Relaxed structures: Pb3Hf2SnO9

In Pb3Hf2SnO9, one O atom in 18 (site 2 of 3) was replaced by N, P or S. All runs used one cell of 30 atoms, in which the atoms and the lattice relaxed.

Pb3Hf2SnO9 (P3m1), relaxed in r2SCAN:
{"group": "P3m1", "cell": {"a": 5.829, "c": 7.232}, "sites": [["Hf", "1a", 0, 0, 0.0164], ["Hf", "1c", "2/3", "1/3", 0.6816], ["O", "3d", 0.175, 0.35, 0.1549], ["O", "3d", 0.3185, 0.1592, 0.8211], ["O", "3d", 0.507, 0.014, 0.4853], ["Pb", "1a", 0, 0, 0.5618], ["Pb", "1b", "1/3", "2/3", 0.8949], ["Pb", "1c", "2/3", "1/3", 0.2328], ["Sn", "1b", "1/3", "2/3", 0.3439]]}

N substituting for O (site 2 of 3) in Pb3Hf2SnO9 (P3m1), 1 in 18, spin-polarized, relaxed in r2SCAN:
30
Lattice="5.8295 0 0 -2.9147 5.0774 0.0221 0 0.0634 14.5002" pbc="T T T"
Hf 2.915 5.074 0.138
O 0 1.76 1.127
O -1.384 4.162 1.113
O 1.384 4.162 1.113
Pb 2.915 1.703 1.675
Sn 0 3.359 2.49
O 2.915 0.049 3.482
O 1.552 2.552 3.514
O 4.277 2.552 3.514
Pb 2.915 4.876 4.069
Hf 2.915 1.611 4.913
O 1.415 0.798 5.974
O 4.415 0.798 5.974
N 2.915 3.469 5.979
Pb 0 3.48 6.574
Hf 0 0.095 7.382
O 0 1.874 8.387
O -1.383 4.262 8.41
O 1.383 4.262 8.41
Pb 2.915 1.794 8.944
Sn 0 3.468 9.788
O 2.915 0.143 10.785
O 1.518 2.569 10.785
O 4.312 2.569 10.785
Pb 0 0.078 11.341
Hf 2.915 1.764 12.2
O 1.392 0.875 13.207
O 4.438 0.875 13.207
O 2.915 3.529 13.207
Pb 0 3.449 13.748

N substituting for O (site 2 of 3) in Pb3Hf2SnO9 (P3m1), 1 in 18, spin-polarized, relaxed in PBEsol:
30
Lattice="5.7947 0 0 -2.8973 5.0573 0.0254 0 0.0727 14.4825" pbc="T T T"
Hf 2.897 5.045 0.129
O 0 1.763 1.095
O -1.374 4.173 1.137
O 1.374 4.173 1.137
Pb 2.897 1.619 1.659
Sn 0 3.339 2.486
O 1.503 2.422 3.496
O 4.292 2.422 3.496
O 0 5.065 3.562
Pb 2.897 5.067 4.117
Hf 2.897 1.676 4.904
O 1.385 0.848 5.963
O 4.41 0.848 5.963
N 2.897 3.477 5.997
Pb 0 3.446 6.487
Hf 0 0.081 7.391
O 0 1.911 8.325
O -1.369 4.324 8.445
O 1.369 4.324 8.445
Pb 2.897 1.693 8.92
Sn 0 3.45 9.765
O 2.897 0.119 10.808
O 1.486 2.488 10.763
O 4.309 2.488 10.763
Pb 0 0.166 11.297
Hf 2.897 1.773 12.185
O 1.383 0.886 13.197
O 4.412 0.886 13.197
O 2.897 3.518 13.203
Pb 0 3.435 13.718

P substituting for O (site 2 of 3) in Pb3Hf2SnO9 (P3m1), 1 in 18, spin-polarized, relaxed in r2SCAN:
30
Lattice="5.7678 0 0 -2.8839 5.2314 0.143 0 0.4102 14.5323" pbc="T T T"
Hf 0 0.113 0.138
O 0 1.761 1.178
O -1.463 4.199 1.277
O 1.463 4.199 1.277
Pb 2.884 2.167 1.351
Sn 0 3.408 2.493
O 1.469 2.36 3.471
O 4.299 2.36 3.471
O 0 4.93 3.882
Pb 0 0.123 3.998
Hf 2.884 1.523 4.7
O 1.372 0.904 5.97
O 4.396 0.904 5.97
Pb 0 3.714 6.305
P 2.884 3.497 6.362
Hf 0 0.522 7.542
O 0 2.401 8.386
Pb 2.884 1.915 8.928
O -1.393 5.032 8.856
O 1.393 5.032 8.856
Sn 0 3.913 9.9
O 1.414 2.754 10.886
O 4.354 2.754 10.886
Pb 0 0.614 11.242
O 0 5.439 11.279
Hf 2.884 2.235 12.267
O 1.456 1.133 13.318
O 4.311 1.133 13.318
O 2.884 3.879 13.372
Pb 0 4.314 13.52

P substituting for O (site 2 of 3) in Pb3Hf2SnO9 (P3m1), 1 in 18, spin-polarized, relaxed in PBEsol:
30
Lattice="5.7511 0 0 -2.8756 5.203 0.1343 0 0.3846 14.5102" pbc="T T T"
Hf 0 0.101 0.122
O 0 1.753 1.156
Pb 2.876 2.139 1.315
O -1.458 4.179 1.266
O 1.458 4.179 1.266
Sn 0 3.375 2.482
O 1.468 2.323 3.456
O 4.283 2.323 3.456
O 0 4.874 3.897
Pb 2.876 5.3 4.112
Hf 2.876 1.51 4.682
O 1.377 0.886 5.973
O 4.374 0.886 5.973
P 2.876 3.474 6.342
Pb 0 3.723 6.279
Hf 0 0.526 7.535
O 0 2.39 8.366
O -1.399 5.005 8.848
O 1.399 5.005 8.848
Pb 2.876 1.918 8.902
Sn 0 3.885 9.885
O 1.411 2.714 10.865
O 4.34 2.714 10.865
Pb 0 0.588 11.205
O 0 5.397 11.275
Hf 2.876 2.191 12.243
O 1.454 1.11 13.302
O 4.297 1.11 13.302
O 2.876 3.836 13.361
Pb 0 4.251 13.508

S substituting for O (site 2 of 3) in Pb3Hf2SnO9 (P3m1), 1 in 18, relaxed in r2SCAN:
30
Lattice="5.8043 0 0 -2.9022 5.2104 0.1305 0 0.3749 14.5193" pbc="T T T"
Hf 0 0.104 0.131
O 0 1.775 1.155
O -1.437 4.193 1.215
O 1.437 4.193 1.215
Pb 2.902 2.118 1.428
Sn 0 3.407 2.511
O 1.515 2.419 3.452
O 4.289 2.419 3.452
O 0 4.992 3.791
Pb 2.902 5.24 4.204
Hf 2.902 1.531 4.707
O 1.373 0.847 5.919
O 4.432 0.847 5.919
S 2.902 3.422 6.341
Pb 0 3.869 6.53
Hf 0 0.471 7.49
O 0 2.265 8.43
O -1.373 4.86 8.689
O 1.373 4.86 8.689
Pb 2.902 1.863 8.988
Sn 0 3.854 9.894
O 1.43 2.767 10.897
O 4.375 2.767 10.897
O 2.902 0.3 10.973
Pb 0 0.575 11.293
Hf 2.902 2.2 12.261
O 1.451 1.101 13.278
O 4.354 1.101 13.278
O 2.902 3.858 13.349
Pb 0 4.206 13.656

S substituting for O (site 2 of 3) in Pb3Hf2SnO9 (P3m1), 1 in 18, relaxed in PBEsol:
30
Lattice="5.7884 0 0 -2.8942 5.1966 0.1263 0 0.3636 14.4688" pbc="T T T"
Hf 0 0.101 0.121
O 0 1.777 1.134
O -1.439 4.186 1.215
O 1.439 4.186 1.215
Pb 2.894 2.121 1.385
Sn 0 3.391 2.5
O 1.508 2.386 3.438
O 4.28 2.386 3.438
O 0 4.947 3.818
Pb 2.894 5.226 4.181
Hf 2.894 1.525 4.686
O 1.371 0.847 5.908
O 4.417 0.847 5.908
S 2.894 3.408 6.329
Pb 0 3.875 6.487
Hf 0 0.477 7.461
O 0 2.263 8.397
O -1.373 4.858 8.666
O 1.373 4.858 8.666
Pb 2.894 1.854 8.933
Sn 0 3.841 9.858
O 1.424 2.735 10.856
O 4.364 2.735 10.856
O 2.894 0.281 10.964
Pb 0 0.579 11.229
Hf 2.894 2.18 12.215
O 1.45 1.088 13.235
O 4.339 1.088 13.235
O 2.894 3.833 13.314
Pb 0 4.185 13.589
